Relaxed structures: BaPbI

A uniaxial stress strained BaPbI along [11-20]. Positive strain is tensile. Indices refer to the conventional cell of the ordered crystal (R-3m). The atoms and the rest of the lattice relaxed, so that the only stress is the imposed one.

BaPbI (R-3m), relaxed in rVV10 (our DFT code):
{"group": "R-3m", "cell": {"a": 5.041, "c": 36.099}, "sites": [["Ba", "6c", 0, 0, 0.0746], ["I", "6c", 0, 0, 0.2079], ["Pb", "6c", 0, 0, 0.3509]]}

BaPbI (R-3m), relaxed in r2SCAN+rVV10 (our DFT code):
{"group": "R-3m", "cell": {"a": 4.952, "c": 36.807}, "sites": [["Ba", "6c", 0, 0, 0.0727], ["I", "6c", 0, 0, 0.2099], ["Pb", "6c", 0, 0, 0.35]]}

BaPbI (R-3m), relaxed in rev-vdW-DF2 (CP2K):
{"group": "R-3m", "cell": {"a": 5.039, "c": 37.194}, "sites": [["Ba", "6c", 0, 0, 0.0739], ["I", "6c", 0, 0, 0.2095], ["Pb", "6c", 0, 0, 0.3504]]}

BaPbI (R-3m), +1% uniaxial strain along [11-20], relaxed in r2SCAN+D3(BJ) (our DFT code):
{"group": "C2/m", "cell": {"a": 8.556, "b": 5.009, "c": 12.638, "beta": 103.23}, "sites": [["Ba", "4i", 0.0715, 0, 0.2177], ["I", "4i", 0.2129, 0, 0.6313], ["Pb", "4i", 0.1502, 0.5, 0.9502]]}

BaPbI (R-3m), +1% uniaxial strain along [11-20], relaxed in rVV10 (our DFT code):
{"group": "C2/m", "cell": {"a": 8.7, "b": 5.091, "c": 12.33, "beta": 103.8}, "sites": [["Ba", "4i", 0.0737, 0, 0.2242], ["I", "4i", 0.2103, 0, 0.6236], ["Pb", "4i", 0.1491, 0.5, 0.947]]}

BaPbI (R-3m), +1% uniaxial strain along [11-20], relaxed in r2SCAN+rVV10 (our DFT code):
{"group": "C2/m", "cell": {"a": 8.545, "b": 5.002, "c": 12.556, "beta": 103.3}, "sites": [["Ba", "4i", 0.0717, 0, 0.2184], ["I", "4i", 0.2124, 0, 0.6297], ["Pb", "4i", 0.1501, 0.5, 0.9499]]}

BaPbI (R-3m), +1% uniaxial strain along [11-20], relaxed in rev-vdW-DF2 (CP2K):
{"group": "C2/m", "cell": {"a": 8.695, "b": 5.089, "c": 12.69, "beta": 103.37}, "sites": [["Ba", "4i", 0.0729, 0, 0.2221], ["I", "4i", 0.212, 0, 0.6283], ["Pb", "4i", 0.1496, 0.5, 0.9485]]}

BaPbI (R-3m), +2% uniaxial strain along [11-20], relaxed in r2SCAN+D3(BJ) (our DFT code):
{"group": "C2/m", "cell": {"a": 8.523, "b": 5.058, "c": 12.596, "beta": 103.41}, "sites": [["Ba", "4i", 0.0706, 0, 0.218], ["I", "4i", 0.2154, 0, 0.6313], ["Pb", "4i", 0.1502, 0.5, 0.95]]}

BaPbI (R-3m), +2% uniaxial strain along [11-20], relaxed in rVV10 (our DFT code):
{"group": "C2/m", "cell": {"a": 8.666, "b": 5.142, "c": 12.28, "beta": 104.0}, "sites": [["Ba", "4i", 0.0728, 0, 0.2247], ["I", "4i", 0.2127, 0, 0.6234], ["Pb", "4i", 0.1492, 0.5, 0.9468]]}

BaPbI (R-3m), +2% uniaxial strain along [11-20], relaxed in r2SCAN+rVV10 (our DFT code):
{"group": "C2/m", "cell": {"a": 8.512, "b": 5.051, "c": 12.513, "beta": 103.48}, "sites": [["Ba", "4i", 0.0708, 0, 0.2187], ["I", "4i", 0.2149, 0, 0.6297], ["Pb", "4i", 0.1502, 0.5, 0.9498]]}

BaPbI (R-3m), +2% uniaxial strain along [11-20], relaxed in rev-vdW-DF2 (CP2K):
{"group": "C2/m", "cell": {"a": 8.663, "b": 5.14, "c": 12.644, "beta": 103.55}, "sites": [["Ba", "4i", 0.0721, 0, 0.2224], ["I", "4i", 0.2143, 0, 0.6282], ["Pb", "4i", 0.1497, 0.5, 0.9484]]}

BaPbI (R-3m), +3% uniaxial strain along [11-20], relaxed in r2SCAN+D3(BJ) (our DFT code):
{"group": "C2/m", "cell": {"a": 8.49, "b": 5.108, "c": 12.551, "beta": 103.57}, "sites": [["Ba", "4i", 0.0697, 0, 0.2183], ["I", "4i", 0.2179, 0, 0.6312], ["Pb", "4i", 0.1503, 0.5, 0.9499]]}

BaPbI (R-3m), +3% uniaxial strain along [11-20], relaxed in rVV10 (our DFT code):
{"group": "C2/m", "cell": {"a": 8.635, "b": 5.192, "c": 12.224, "beta": 104.18}, "sites": [["Ba", "4i", 0.0719, 0, 0.2252], ["I", "4i", 0.2152, 0, 0.6232], ["Pb", "4i", 0.1493, 0.5, 0.9467]]}

BaPbI (R-3m), +3% uniaxial strain along [11-20], relaxed in r2SCAN+rVV10 (our DFT code):
{"group": "C2/m", "cell": {"a": 8.479, "b": 5.101, "c": 12.467, "beta": 103.65}, "sites": [["Ba", "4i", 0.0699, 0, 0.2191], ["I", "4i", 0.2174, 0, 0.6296], ["Pb", "4i", 0.1502, 0.5, 0.9497]]}

BaPbI (R-3m), +3% uniaxial strain along [11-20], relaxed in rev-vdW-DF2 (CP2K):
{"group": "C2/m", "cell": {"a": 8.631, "b": 5.19, "c": 12.596, "beta": 103.7}, "sites": [["Ba", "4i", 0.071, 0, 0.2228], ["I", "4i", 0.2168, 0, 0.6281], ["Pb", "4i", 0.1498, 0.5, 0.9483]]}

BaPbI (R-3m), +3% uniaxial strain along [11-20], other dimensions held, relaxed in r2SCAN+D3(BJ) (our DFT code):
{"group": "C2/m", "cell": {"a": 8.589, "b": 5.108, "c": 12.679, "beta": 103.05}, "sites": [["Ba", "4i", 0.0684, 0, 0.2161], ["I", "4i", 0.2196, 0, 0.6354], ["Pb", "4i", 0.1507, 0.5, 0.9505]]}

BaPbI (R-3m), +3% uniaxial strain along [11-20], other dimensions held, relaxed in rVV10 (our DFT code):
{"group": "C2/m", "cell": {"a": 8.731, "b": 5.192, "c": 12.38, "beta": 103.6}, "sites": [["Ba", "4i", 0.071, 0, 0.2232], ["I", "4i", 0.2163, 0, 0.6268], ["Pb", "4i", 0.1497, 0.5, 0.9474]]}

BaPbI (R-3m), +3% uniaxial strain along [11-20], other dimensions held, relaxed in r2SCAN+rVV10 (our DFT code):
{"group": "C2/m", "cell": {"a": 8.578, "b": 5.101, "c": 12.598, "beta": 103.12}, "sites": [["Ba", "4i", 0.0687, 0, 0.2168], ["I", "4i", 0.219, 0, 0.6336], ["Pb", "4i", 0.1506, 0.5, 0.9503]]}

BaPbI (R-3m), +3% uniaxial strain along [11-20], other dimensions held, relaxed in rev-vdW-DF2 (CP2K):
{"group": "C2/m", "cell": {"a": 8.728, "b": 5.19, "c": 12.734, "beta": 103.21}, "sites": [["Ba", "4i", 0.0701, 0, 0.2207], ["I", "4i", 0.2181, 0, 0.6319], ["Pb", "4i", 0.1502, 0.5, 0.9489]]}
